Relaxed structures: LaPtInSi2

A uniaxial stress strained LaPtInSi2 along [100]. Positive strain is tensile. Indices refer to the conventional cell of the ordered crystal (Pmm2). On the tetragonal axes of the simpler crystal in which In and Pt aren't told apart, [100] is of the type <100>. The atoms and the rest of the lattice relaxed, so that the only stress is the imposed one.

LaPtInSi2 (Pmm2), -1% uniaxial strain along [100], relaxed in PBE (VASP):
{"group": "Pmm2", "cell": {"a": 4.331, "b": 4.545, "c": 10.44}, "sites": [["In", "1c", 0.5, 0, 0.3687], ["In", "1d", 0.5, 0.5, 0.9974], ["La", "1b", 0, 0.5, 0.2606], ["La", "1c", 0.5, 0, 0.7541], ["Pt", "1a", 0, 0, 0.9979], ["Pt", "1b", 0, 0.5, 0.6166], ["Si", "1a", 0, 0, 0.5241], ["Si", "1b", 0, 0.5, 0.8494], ["Si", "1c", 0.5, 0, 0.1216], ["Si", "1d", 0.5, 0.5, 0.5095]]}

LaPtInSi2 (Pmm2), +1% uniaxial strain along [100], relaxed in PBE (VASP):
{"group": "Pmm2", "cell": {"a": 4.418, "b": 4.515, "c": 10.356}, "sites": [["In", "1c", 0.5, 0, 0.3696], ["In", "1d", 0.5, 0.5, 0.9958], ["La", "1b", 0, 0.5, 0.2622], ["La", "1c", 0.5, 0, 0.7529], ["Pt", "1a", 0, 0, 0.9976], ["Pt", "1b", 0, 0.5, 0.6161], ["Si", "1a", 0, 0, 0.521], ["Si", "1b", 0, 0.5, 0.8507], ["Si", "1c", 0.5, 0, 0.1209], ["Si", "1d", 0.5, 0.5, 0.5131]]}

LaPtInSi2 (Pmm2), +2% uniaxial strain along [100], relaxed in PBE (VASP):
{"group": "Pmm2", "cell": {"a": 4.462, "b": 4.493, "c": 10.331}, "sites": [["In", "1c", 0.5, 0, 0.3701], ["In", "1d", 0.5, 0.5, 0.9946], ["La", "1b", 0, 0.5, 0.2624], ["La", "1c", 0.5, 0, 0.7523], ["Pt", "1a", 0, 0, 0.9976], ["Pt", "1b", 0, 0.5, 0.6161], ["Si", "1a", 0, 0, 0.5192], ["Si", "1b", 0, 0.5, 0.8513], ["Si", "1c", 0.5, 0, 0.121], ["Si", "1d", 0.5, 0.5, 0.5153]]}

LaPtInSi2 (Pmm2), +2% uniaxial strain along [100], other dimensions held, relaxed in PBE (VASP):
{"group": "Pmm2", "cell": {"a": 4.462, "b": 4.532, "c": 10.395}, "sites": [["In", "1c", 0.5, 0, 0.3701], ["In", "1d", 0.5, 0.5, 0.9952], ["La", "1b", 0, 0.5, 0.2628], ["La", "1c", 0.5, 0, 0.7528], ["Pt", "1a", 0, 0, 0.9975], ["Pt", "1b", 0, 0.5, 0.6158], ["Si", "1a", 0, 0, 0.5205], ["Si", "1b", 0, 0.5, 0.8506], ["Si", "1c", 0.5, 0, 0.1203], ["Si", "1d", 0.5, 0.5, 0.5144]]}
